Relaxed structures: Sr2GeO4

In Sr2GeO4, one Ge atom in 4 was replaced by Pt or Au. All runs used one cell of 28 atoms, in which the atoms and the lattice relaxed.

Pt substituting for Ge in Sr2GeO4 (P21/c), 1 in 4, spin-polarized, relaxed in HSE06:
28
Lattice="5.948 -0.0535 -0.0666 -0.0643 7.2746 -0.2753 0.7124 -0.3844 9.9475" pbc="T T T"
Sr 1.345 1.272 0.594
O 3.834 1.43 0.598
Pt 1.568 5.366 0.659
O 5.894 6.177 0.789
O 3.395 5.164 1.007
O 1.226 3.875 1.815
Sr 4.737 3.351 1.899
Sr 4.353 7.029 2.606
O 0.294 1.485 3.041
O 3.157 2.017 3.568
O 5.07 4.672 3.919
Ge 1.664 1.233 4.105
Sr 1.721 4.431 4.1
O 1.945 6.817 4.057
O 4.663 -0.118 5.529
Ge 4.885 5.471 5.472
O 1.317 2.087 5.634
Sr 4.725 2.237 5.553
O 3.493 4.687 6.227
O 6.317 5.056 6.417
Sr 2.148 -0.228 6.979
Sr 1.884 3.505 7.644
O 3.626 1.737 7.908
O 6.325 0.514 8.455
Sr 5.106 5.557 8.825
Ge 5.047 1.611 8.949
O 2.691 6.066 8.983
O 5.862 3.159 9.081

Pt substituting for Ge in Sr2GeO4 (P21/c), 1 in 4, spin-polarized, relaxed in PBEsol:
28
Lattice="5.9199 -0.0615 -0.0618 -0.0745 7.2223 -0.2706 0.7166 -0.3797 9.8536" pbc="T T T"
Sr 1.324 1.248 0.59
O 3.815 1.35 0.624
Pt 1.565 5.319 0.652
O 5.838 6.12 0.785
O 3.395 5.105 0.995
O 1.215 3.813 1.805
Sr 4.722 3.312 1.873
Sr 4.3 6.979 2.568
O 0.265 1.484 3.008
O 3.153 2.032 3.525
O 5.048 4.635 3.863
O 1.943 6.753 4.012
Ge 1.654 1.231 4.065
Sr 1.717 4.388 4.072
Ge 4.867 5.448 5.422
O 4.643 -0.082 5.478
Sr 4.707 2.258 5.505
O 1.315 2.091 5.606
O 3.473 4.653 6.192
O 6.306 5.006 6.368
Sr 2.159 -0.218 6.899
Sr 1.878 3.49 7.611
O 3.587 1.718 7.837
O 6.317 0.487 8.366
Sr 5.075 5.511 8.73
Ge 5.021 1.574 8.875
O 2.657 6.038 8.874
O 5.832 3.133 9.036

Pt substituting for Ge in Sr2GeO4 (P21/c), 1 in 4, spin-polarized, relaxed in r2SCAN:
28
Lattice="5.9467 -0.0617 -0.0647 -0.0747 7.2521 -0.2783 0.7156 -0.3895 9.914" pbc="T T T"
Sr 1.342 1.273 0.6
O 3.856 1.36 0.604
Pt 1.561 5.337 0.649
O 5.866 6.136 0.794
O 3.395 5.135 0.995
O 1.231 3.815 1.797
Sr 4.736 3.33 1.881
Sr 4.319 7.004 2.584
O 0.267 1.502 3.059
O 3.149 2.021 3.538
O 5.054 4.658 3.89
O 1.938 6.785 4.016
Ge 1.66 1.229 4.092
Sr 1.73 4.397 4.083
Ge 4.883 5.455 5.449
O 4.657 -0.109 5.528
Sr 4.734 2.251 5.535
O 1.341 2.075 5.634
O 3.496 4.663 6.216
O 6.319 5.016 6.384
Sr 2.165 -0.225 6.938
Sr 1.883 3.495 7.65
O 3.612 1.717 7.902
O 6.341 0.512 8.406
Sr 5.093 5.543 8.776
Ge 5.048 1.585 8.924
O 2.657 6.045 8.926
O 5.842 3.143 9.08

Au substituting for Ge in Sr2GeO4 (P21/c), 1 in 4, spin-polarized, relaxed in HSE06:
28
Lattice="5.9158 -0.0685 -0.0603 -0.082 7.2721 -0.3152 0.7184 -0.4389 10.053" pbc="T T T"
O 3.802 1.44 0.535
Sr 1.319 1.246 0.58
Au 1.569 5.308 0.658
O 5.848 6.211 0.79
O 3.439 5.191 1.033
O 1.224 3.798 1.83
Sr 4.672 3.297 1.931
Sr 4.352 6.957 2.673
O 0.294 1.47 3.084
O 3.162 1.944 3.598
O 5.032 4.624 3.957
Ge 1.66 1.184 4.143
Sr 1.69 4.373 4.124
O 1.896 6.76 4.059
Ge 4.833 5.418 5.514
O 4.632 -0.167 5.611
Sr 4.694 2.193 5.604
O 1.324 2.045 5.671
O 3.426 4.638 6.235
O 6.251 5 6.472
Sr 2.138 -0.272 7.047
Sr 1.863 3.463 7.685
O 3.623 1.714 7.953
O 6.323 0.524 8.516
Sr 5.093 5.555 8.916
Ge 5.032 1.607 9.011
O 2.619 5.96 9.031
O 5.834 3.157 9.163

Au substituting for Ge in Sr2GeO4 (P21/c), 1 in 4, spin-polarized, relaxed in PBEsol:
28
Lattice="5.8994 -0.0805 -0.0372 -0.0979 7.2298 -0.2856 0.7557 -0.4028 9.9119" pbc="T T T"
Sr 1.291 1.227 0.561
O 3.786 1.345 0.611
Au 1.55 5.299 0.683
O 5.779 6.172 0.793
O 3.439 5.156 1.078
O 1.246 3.743 1.811
Sr 4.672 3.285 1.906
Sr 4.302 6.951 2.628
O 0.292 1.495 3.026
O 3.18 1.997 3.568
O 5.063 4.605 3.904
O 1.911 6.733 4.017
Ge 1.67 1.209 4.088
Sr 1.723 4.359 4.093
O 4.633 -0.124 5.546
Ge 4.851 5.411 5.463
O 1.331 2.068 5.63
Sr 4.706 2.224 5.553
O 3.438 4.611 6.189
O 6.275 4.971 6.429
Sr 2.177 -0.25 6.938
Sr 1.872 3.461 7.631
O 3.595 1.71 7.895
O 6.332 0.509 8.399
Sr 5.083 5.52 8.811
Ge 5.031 1.575 8.933
O 2.631 5.978 8.904
O 5.838 3.134 9.123

Au substituting for Ge in Sr2GeO4 (P21/c), 1 in 4, spin-polarized, relaxed in r2SCAN:
28
Lattice="5.9166 -0.0788 -0.0504 -0.0953 7.2565 -0.3018 0.7357 -0.4232 9.9921" pbc="T T T"
Sr 1.31 1.241 0.573
O 3.826 1.355 0.572
Au 1.552 5.296 0.665
O 5.816 6.199 0.795
O 3.44 5.18 1.043
O 1.248 3.742 1.808
Sr 4.673 3.291 1.914
Sr 4.317 6.964 2.645
O 0.278 1.507 3.092
O 3.163 1.974 3.576
O 5.038 4.629 3.924
O 1.896 6.752 4.016
Ge 1.665 1.198 4.121
Sr 1.714 4.357 4.111
Ge 4.842 5.413 5.488
O 4.63 -0.153 5.604
Sr 4.714 2.213 5.587
O 1.352 2.043 5.665
O 3.44 4.616 6.214
O 6.265 4.97 6.438
Sr 2.165 -0.259 6.988
Sr 1.867 3.463 7.684
O 3.608 1.705 7.959
O 6.34 0.537 8.445
Sr 5.088 5.553 8.859
Ge 5.039 1.587 8.987
O 2.601 5.963 8.955
O 5.826 3.147 9.175
